Relaxed structures: Ga5Al2P4Sb3

In Ga5Al2P4Sb3, every Al atom was replaced by B or In. Each began in the structure of Ga5Al2P4Sb3, and the atoms and the lattice relaxed within its symmetry.

Ga5B2P4Sb3 (R3m), relaxed in PBEsol (VASP):
{"group": "R3m", "cell": {"a": 3.859, "c": 66.989}, "sites": [["B", "3a", 0, 0, 0.7095], ["B", "3a", 0, 0, 0.8577], ["Ga", "3a", 0, 0, 0.0017], ["Ga", "3a", 0, 0, 0.1398], ["Ga", "3a", 0, 0, 0.2884], ["Ga", "3a", 0, 0, 0.4267], ["Ga", "3a", 0, 0, 0.5748], ["P", "3a", 0, 0, 0.1052], ["P", "3a", 0, 0, 0.2531], ["P", "3a", 0, 0, 0.6802], ["P", "3a", 0, 0, 0.9666], ["Sb", "3a", 0, 0, 0.3872], ["Sb", "3a", 0, 0, 0.5352], ["Sb", "3a", 0, 0, 0.8238]]}

Ga5In2P4Sb3 (R3m), relaxed in PBEsol (VASP):
{"group": "R3m", "cell": {"a": 4.115, "c": 71.867}, "sites": [["Ga", "3a", 0, 0, 0.1384], ["Ga", "3a", 0, 0, 0.2881], ["Ga", "3a", 0, 0, 0.4297], ["Ga", "3a", 0, 0, 0.5793], ["Ga", "3a", 0, 0, 0.997], ["In", "3a", 0, 0, 0.7081], ["In", "3a", 0, 0, 0.8576], ["P", "3a", 0, 0, 0.1056], ["P", "3a", 0, 0, 0.255], ["P", "3a", 0, 0, 0.673], ["P", "3a", 0, 0, 0.9641], ["Sb", "3a", 0, 0, 0.3929], ["Sb", "3a", 0, 0, 0.5424], ["Sb", "3a", 0, 0, 0.8189]]}
